Crystal record: LaFe5Ga (Pnma)

The starting structure is that of PrCu5In (Pnma), with Cu replaced by Fe, Pr replaced by La, and In replaced by Ga.

VASP relaxed the atoms and the lattice in PBE, with PBE PAW potentials (Fe_pv, Ga_d, La), a 520 eV cutoff, Gaussian smearing of 0.1 eV and 3×5×3 k-points along the computed cell's own vectors. The spins are collinear and spin–orbit coupling is left out, so no moment has an orbital part. An atom's moment is the part within a sphere round it, so the atoms' moments needn't add up to the cell's. In a test, such moments on V to Ni lay typically 0.2 to 0.4 μB from measured ordered moments.

Computing times, on virtual CPUs of a shared Intel Xeon server
Method | k-points | Work | Runs | Total CPU time
PBE (VASP) | 3×5×3 | 1 cell of 28 atoms, relaxed | 2 | 3.3 h
A total includes any relaxation, mostly from another method's geometry, and further runs for band edges, spin states, other properties or references, whose cells and meshes can differ.

The PBE formation energy is against the pure elements, each relaxed by the same method, and has no fitted corrections. In a test on known compounds, such values lay typically 0.05 eV per atom from measured enthalpies, and over 0.18 in one case of ten. It doesn't show whether the crystal is stable against other compounds.

The crystal is orthorhombic (Pnma). Its 28-atom cell in extended XYZ format, in Å:
28
Lattice="8.0707 0 0 0 5.0103 0 0 0 10.4155" pbc="T T T"
Fe 2.504 1.253 2.651
Fe 5.567 3.758 7.764
Fe 1.531 3.758 7.859
Fe 6.539 1.253 2.556
Fe 0.489 4.998 3.254
Fe 7.582 0.013 7.162
Fe 3.547 0.013 8.462
Fe 7.582 2.493 7.162
Fe 4.524 4.998 1.954
Fe 0.489 2.518 3.254
Fe 4.524 2.518 1.954
Fe 3.547 2.493 8.462
Fe 0.516 1.253 1.177
Fe 7.555 3.758 9.239
Fe 3.52 3.758 6.384
Fe 4.551 1.253 4.031
Fe 3.319 1.253 0.196
Fe 4.752 3.758 10.22
Fe 0.717 3.758 5.404
Fe 7.354 1.253 5.012
Ga 1.216 1.253 8.923
Ga 6.855 3.758 1.493
Ga 2.819 3.758 3.715
Ga 5.251 1.253 6.701
La 2.157 1.253 5.829
La 5.914 3.758 4.587
La 1.879 3.758 0.621
La 6.192 1.253 9.794

Spin moments in μB, in the same order of atoms:
PBE: 2.23 2.23 2.23 2.23 2.11 2.11 2.11 2.11 2.11 2.11 2.11 2.11 2.21 2.21 2.21 2.21 2.36 2.36 2.36 2.36 −0.11 −0.11 −0.11 −0.11 −0.19 −0.19 −0.19 −0.19

Property | Method and value
Net spin moment of the 28-atom cell | PBE gives 41.62 μB
Formation energy | PBE gives −0.028 eV/atom
Volume | PBE gives 15.04 Å³ per atom

In PBE the state given has parallel spins, and no gap or one of under 0.1 eV. Its spins started with sizes of 3 μB on Fe. The crystal was relaxed from a start with parallel spins. No other order was tried, so the true one is left open. The relaxation kept the symmetry of the atoms and their starting spins. Any distortions of under 0.02 Å were then averaged out.